Hf2IrAl8 (P4/mmm)

The starting structure is a calculated one from the Alexandria database (agm005892794).

We optimised the atoms and lattice with plane-wave r2SCAN in our DFT code, keeping the symmetry. For comparison we relaxed it with the hybrid HSE06 (our DFT code), PBEsol (our DFT code) and the hybrid HSEsol+SOC (our DFT code).

Computing times, on virtual CPUs of a shared AMD EPYC server
Method | k-points | One run
r2SCAN (our DFT code) | 8×8×3 | 39 s on 1 CPU
r2SCAN (GPAW) | 8×8×3 | not given
PBEsol (our DFT code) | 8×8×3 | 22 s on 1 CPU
TPSS (VASP) | 8×8×3 | not given
MS-PBEl (VASP) | 8×8×3 | not given
HSE06 (our DFT code) | 8×8×3 | 37 s on 6 CPUs
HSEsol+SOC (our DFT code) | 8×8×3 | 99 s on 16 CPUs
One run is the wall time to compute the 11-atom cell from scratch, at fixed geometry with those k-points, plus any analysis of its bands, orbitals and charges, which differs between methods.

HSE06 tends to make a metal's bands too wide and its moments too large, so a GGA is often nearer to measurement. HSEsol+SOC tends to make a metal's bands too wide and its moments too large, so a GGA is often nearer to measurement. HSEsol is HSE06's screened hybrid on PBEsol in place of PBE. The density of states is a broadened average over interpolated bands, and can be 20% or more from the value at the Fermi level itself.

The crystal is tetragonal (P4/mmm). Its primitive cell in POSCAR format:
Hf2IrAl8
1.0
4.1478 0 0
0 4.1478 0
0 0 10.7524
Al Hf Ir
8 2 1
Direct
0 0.5 0.5
0.5 0 0.5
0.5 0.5 0.3116
0.5 0.5 0.6884
0 0.5 0.1277
0 0.5 0.8723
0.5 0 0.1277
0.5 0 0.8723
0 0 0.3144
0 0 0.6856
0 0 0

Formation energy (eV/atom): r2SCAN gives −0.549, HSE06 gives −0.569, PBEsol gives −0.492
Volume per atom (Å³): r2SCAN gives 16.82, HSE06 gives 16.89, PBEsol gives 16.72, HSEsol+SOC gives 16.60
Bulk modulus (GPa): HSE06 gives 121, PBEsol gives 119
Density of states within 0.4 eV of E_F (states/eV per atom): r2SCAN gives 0.33, HSE06 gives 0.29, PBEsol gives 0.36, HSEsol+SOC gives 0.29
Shear modulus (GPa): HSE06 gives 73, PBEsol gives 71
Debye temperature from elasticity (K): HSE06 gives 422, PBEsol gives 415
Highest phonon at Γ (cm⁻¹): HSE06 gives 386, PBEsol gives 376

It has no band gap in r2SCAN, and the states at the Fermi level are mainly Al p and Hf d. It has none in HSE06 or HSEsol+SOC either. The machine-learned potential SevenNet-l3i5 disagrees on the shear modulus, giving 31 GPa.

At 0 K, PBEsol finds no imaginary vibration at the zone centre.